Relaxed structures: Bi4Te2Se

One point defect at a time was put into Bi4Te2Se: Se vacancy; Bi-on-Te antisite. The perfect cell has 28 atoms. Its lattice was held, and the atoms relaxed.

Bi4Te2Se (R-3m), relaxed in PBE+D3(BJ):
{"group": "R-3m", "cell": {"a": 4.387, "c": 40.89}, "sites": [["Bi", "6c", 0, 0, 0.146], ["Bi", "6c", 0, 0, 0.29], ["Se", "3a", 0, 0, 0], ["Te", "6c", 0, 0, 0.4191]]}

A neutral Se vacancy in Bi4Te2Se (R-3m), 28-atom cell, relaxed in PBE+D3(BJ):
{"group": "R-3m", "cell": {"a": 8.774, "c": 40.89}, "sites": [["Bi", "6c", 0, 0, 0.1471], ["Bi", "6c", 0, 0, 0.2901], ["Bi", "18h", 0.0021, 0.5011, 0.1454], ["Bi", "18h", 0.0102, 0.5051, 0.7081], ["Se", "9e", 0, 0.5, 0], ["Te", "6c", 0, 0, 0.4161], ["Te", "18h", 0.0017, 0.5008, 0.5813]]}

A neutral Bi-on-Te antisite in Bi4Te2Se (R-3m), 28-atom cell, relaxed in PBE+D3(BJ):
{"group": "R3m", "cell": {"a": 8.774, "c": 40.89}, "sites": [["Bi", "3a", 0, 0, 0.0773], ["Bi", "3a", 0, 0, 0.2107], ["Bi", "3a", 0, 0, 0.3538], ["Bi", "3a", 0, 0, 0.6454], ["Bi", "3a", 0, 0, 0.7907], ["Bi", "9b", 0.0007, 0.5004, 0.6458], ["Bi", "9b", 0.0009, 0.5004, 0.3538], ["Bi", "9b", 0.0025, 0.5012, 0.2097], ["Bi", "9b", 0.0057, 0.5029, 0.7889], ["Se", "3a", 0, 0, 0.5027], ["Se", "9b", 0.0021, 0.501, 0.5007], ["Te", "3a", 0, 0, 0.9197], ["Te", "9b", 0.0012, 0.5006, 0.0813], ["Te", "9b", 0.1667, 0.3334, 0.253]]}
